Triclinic Cu2ZnZrSSe3 from first principles

This crystal was modelled from Cu2ZnSnSSe3 (P1) by replacing Sn by Zr.

How was it computed?
VASP relaxed the cell in r2SCAN, with PBE PAW potentials (S, Cu, Zn, Se, Zr_sv), a 500 eV cutoff, Gaussian smearing of 0.02 eV. That geometry also served for mBJ (VASP). A copy was also relaxed with PBEsol (GPAW).

Computing times, on virtual CPUs of a shared Intel Xeon server
Method | k-points | One run
r2SCAN (VASP) | 5×5×5 | not given
r2SCAN (GPAW) | 5×5×5 | 5.5 min on 8 CPUs
PBEsol (GPAW) | 5×5×5 | 3.1 min on 4 CPUs
mBJ (VASP) | 5×5×5 | not given
One run is the wall time to compute the 8-atom cell from scratch, at fixed geometry with those k-points, plus any analysis of its bands, orbitals and charges, which differs between methods.

The formation energy's elemental references include the S8 molecule.

Where are the atoms?
The crystal is triclinic (P1). Its primitive cell in extended XYZ format, in Å:
8
Lattice="-2.3147 5.1463 0.0159 -2.2771 -1.0001 4.9783 6.9303 -0.0259 0.0383" pbc="T T T"
S 0.117 1.516 1.861
Cu -0.03 0.089 0.095
Cu 1.069 3.488 1.273
Zn 1.191 0.559 3.715
Se -2.32 3.67 4.446
Se 3.481 -0.088 3.138
Se 3.401 3.134 0.611
Zr -2.189 2.067 2.457

Zr has 1 S at 2.44 and 3 Se at 2.56 Å; Zn has 1 S at 2.35 and 3 Se at 2.45 to 2.47 Å; Cu has 1 S at 2.27 and 3 Se at 2.43 to 2.46 Å.

What does the calculation predict?
Property | r2SCAN | mBJ | PBEsol
Band gap (eV) | 1.09 | 1.12 | 0.84
Formation energy (eV/atom) | −0.820 | n/a | −0.649
Volume per atom (Å³) | 22.24 | n/a | 21.69
Harmonic-mean electron mass (m_e) | 0.600 | 0.714 | 0.570
Harmonic-mean hole mass (m_e) | 0.68 | 0.84 | 0.57

In r2SCAN the gap is indirect; the valence edge is mainly Cu d and Se p; the conduction edge is mainly Zr d.

What is known of its stability?
At 0 K, the machine-learned potential PET-MAD-S 1.6 finds no imaginary vibration in a supercell of 64 atoms.